Ta2OsIr2NiZn2 (C2)

This crystal was derived from Ta2FeIr2NiZn2 (P-4m2) by replacing Fe by Os, then rearranging the Os and Ni atoms into a pattern of space group C2.

PBEsol: plane-wave DFT (VASP), gave the structure

Computing times, on virtual CPUs of a shared Intel Xeon server
Method | k-points | One run
PBEsol (VASP) | 5×5×5 | 3 min on 16 CPUs
r2SCAN (VASP) | 5×5×5 | 12 min on 16 CPUs
One run is the wall time to compute the 24-atom cell from scratch, at fixed geometry with those k-points, plus any analysis of its bands, orbitals and charges, which differs between methods.

The properties listed below are for a state with no moment on Ni. The density of states is a broadened average over interpolated bands, and can be 20% or more from the value at the Fermi level itself. The k-mesh alone can make changes of about 3% in the density of states, so its trend here is hardly resolved.

Monoclinic, C2 (No. 5), with a = 5.756 Å, b = 17.210 Å, c = 6.930 Å, β = 90.0°
Os 2a (0, 0.0002, 0), 2a (0, 0.3332, 0), 2b (0, 0.5002, 1/2)
Ni 2a (0, 0.6667, 0), 2b (0, 0.8321, 1/2), 2b (0, 0.1673, 1/2)
Zn 4c (0.250, 0.0861, 0.749), 4c (0.255, 0.4151, 0.745), 4c (0.254, 0.2488, 0.252)
Ta 4c (0.251, 0.0829, 0.250), 4c (0.249, 0.4171, 0.249), 4c (0.251, 0.7502, 0.247)
Ir 2a (0, 0.5018, 0), 2a (0, 0.8303, 0), 2a (0, 0.1674, 0), 2b (0, 0.0019, 1/2), 2b (0, 0.3293, 1/2), 2b (0, 0.6691, 1/2)

In PBEsol another ordering, of space group C222, lies 7 meV/atom lower.

Formation energy (eV/atom): PBEsol gives −0.357
Volume per atom (Å³): PBEsol gives 14.30
Density of states within 0.4 eV of E_F (states/eV per atom): PBEsol gives 0.44

It has no band gap in PBEsol. The machine-learned potential SevenNet-l3i5 has no result, as it relaxes the crystal to another structure.